Relaxed structures: Pd5SnTe2

Biaxial strain was applied to Pd5SnTe2 in the (001) plane. Positive strain is tensile. Indices refer to the conventional cell of the ordered crystal (I4/mmm). The atoms and the rest of the lattice relaxed, so that the only stress is the imposed one.

Pd5SnTe2 (I4/mmm), relaxed in rev-vdW-DF2 (VASP):
{"group": "I4/mmm", "cell": {"a": 4.027, "c": 19.545}, "sites": [["Pd", "2a", 0, 0, 0], ["Pd", "8g", 0, 0.5, 0.1018], ["Sn", "2b", 0, 0, 0.5], ["Te", "4e", 0, 0, 0.1912]]}

Pd5SnTe2 (I4/mmm), -2% biaxial strain in the (001) plane, relaxed in r2SCAN+D3(BJ) (VASP):
{"group": "I4/mmm", "cell": {"a": 3.932, "c": 19.861}, "sites": [["Pd", "2a", 0, 0, 0], ["Pd", "8g", 0, 0.5, 0.1019], ["Sn", "2b", 0, 0, 0.5], ["Te", "4e", 0, 0, 0.1906]]}

Pd5SnTe2 (I4/mmm), -2% biaxial strain in the (001) plane, relaxed in rev-vdW-DF2 (VASP):
{"group": "I4/mmm", "cell": {"a": 3.946, "c": 19.94}, "sites": [["Pd", "2a", 0, 0, 0], ["Pd", "8g", 0, 0.5, 0.1023], ["Sn", "2b", 0, 0, 0.5], ["Te", "4e", 0, 0, 0.1919]]}

Pd5SnTe2 (I4/mmm), -1% biaxial strain in the (001) plane, relaxed in r2SCAN+D3(BJ) (VASP):
{"group": "I4/mmm", "cell": {"a": 3.972, "c": 19.684}, "sites": [["Pd", "2a", 0, 0, 0], ["Pd", "8g", 0, 0.5, 0.1016], ["Sn", "2b", 0, 0, 0.5], ["Te", "4e", 0, 0, 0.1901]]}

Pd5SnTe2 (I4/mmm), -1% biaxial strain in the (001) plane, relaxed in rev-vdW-DF2 (VASP):
{"group": "I4/mmm", "cell": {"a": 3.986, "c": 19.751}, "sites": [["Pd", "2a", 0, 0, 0], ["Pd", "8g", 0, 0.5, 0.1021], ["Sn", "2b", 0, 0, 0.5], ["Te", "4e", 0, 0, 0.1915]]}

Pd5SnTe2 (I4/mmm), +1% biaxial strain in the (001) plane, relaxed in r2SCAN+D3(BJ) (VASP):
{"group": "I4/mmm", "cell": {"a": 4.052, "c": 19.295}, "sites": [["Pd", "2a", 0, 0, 0], ["Pd", "8g", 0, 0.5, 0.1009], ["Sn", "2b", 0, 0, 0.5], ["Te", "4e", 0, 0, 0.1889]]}

Pd5SnTe2 (I4/mmm), +1% biaxial strain in the (001) plane, relaxed in rev-vdW-DF2 (VASP):
{"group": "I4/mmm", "cell": {"a": 4.067, "c": 19.338}, "sites": [["Pd", "2a", 0, 0, 0], ["Pd", "8g", 0, 0.5, 0.1015], ["Sn", "2b", 0, 0, 0.5], ["Te", "4e", 0, 0, 0.1908]]}

Pd5SnTe2 (I4/mmm), +2% biaxial strain in the (001) plane, relaxed in r2SCAN+D3(BJ) (VASP):
{"group": "I4/mmm", "cell": {"a": 4.092, "c": 19.082}, "sites": [["Pd", "2a", 0, 0, 0], ["Pd", "8g", 0, 0.5, 0.1004], ["Sn", "2b", 0, 0, 0.5], ["Te", "4e", 0, 0, 0.1881]]}

Pd5SnTe2 (I4/mmm), +2% biaxial strain in the (001) plane, relaxed in rev-vdW-DF2 (VASP):
{"group": "I4/mmm", "cell": {"a": 4.107, "c": 19.12}, "sites": [["Pd", "2a", 0, 0, 0], ["Pd", "8g", 0, 0.5, 0.1011], ["Sn", "2b", 0, 0, 0.5], ["Te", "4e", 0, 0, 0.1902]]}

Pd5SnTe2 (I4/mmm), +2% biaxial strain in the (001) plane, other dimensions held, relaxed in r2SCAN+D3(BJ) (VASP):
{"group": "I4/mmm", "cell": {"a": 4.092, "c": 19.496}, "sites": [["Pd", "2a", 0, 0, 0], ["Pd", "8g", 0, 0.5, 0.0988], ["Sn", "2b", 0, 0, 0.5], ["Te", "4e", 0, 0, 0.1848]]}

Pd5SnTe2 (I4/mmm), +2% biaxial strain in the (001) plane, other dimensions held, relaxed in rev-vdW-DF2 (VASP):
{"group": "I4/mmm", "cell": {"a": 4.107, "c": 19.545}, "sites": [["Pd", "2a", 0, 0, 0], ["Pd", "8g", 0, 0.5, 0.0994], ["Sn", "2b", 0, 0, 0.5], ["Te", "4e", 0, 0, 0.1867]]}
